FePtB (Fmmm)

FePtB was modelled from FeCoB (Fmmm; itself made from Fe2B by substitution) by replacing Co by Pt.

How was it computed?
The geometry is from PBE (Quantum ESPRESSO, 45 Ry cutoff) under symmetry constraints. Values from the machine-learned potential MACE-MPA-0 and r2SCAN (GPAW) follow a separate relaxation.

Computing times, on virtual CPUs of a shared server
Method | k-points | One run
PBE (Quantum ESPRESSO) | 11×11×11 | 1.9 min on 16 CPUs
r2SCAN (GPAW) | 11×11×11 | not given
MACE-MPA-0 | n/a | under 1 s on 1 CPU
One run is the wall time to compute the 6-atom cell from scratch, at fixed geometry with those k-points, plus any analysis of its bands, orbitals and charges, which differs between methods.

A machine-learned potential finds that this structure, once disturbed, distorts and gains at least 48 meV per atom. The density of states is a broadened average over interpolated bands, and can be 20% or more from the value at the Fermi level itself. Bulk FePtB was computed with parallel spins. At its relaxed geometry under PBE, one antiparallel start ends about 270 meV per magnetic atom higher, and no other order was tried.

Where are the atoms?
The crystal is orthorhombic (Fmmm). Its primitive cell in POSCAR format:
FePtB
1.0
0 3.6538 3.9446
2.3036 0 3.9446
2.3036 3.6538 0
B Fe Pt
2 2 2
Direct
0.25 0.25 0.25
0.75 0.75 0.75
0.1715 0.8285 0.1715
0.8285 0.1715 0.8285
0.6666 0.6666 0.3334
0.3334 0.3334 0.6666

What is known of its stability?
At 0 K, MACE-MPA-0 finds it unstable, with imaginary vibration at the zone centre (down to 56i cm⁻¹).

What does the calculation predict?
Property | PBE | MACE-MPA-0 | r2SCAN
Formation energy (eV/atom) | −0.048 | −0.105 | n/a
Spin moment per atom (μB) | 0.85 | n/a | 0.93
Volume per atom (Å³) | 11.07 | 10.82 | 11.06
Density of states at E_F (states/eV per atom) | 0.60 | n/a | 0.37

It has no band gap in PBE, and the states at the Fermi level are mainly Fe d and Pt d.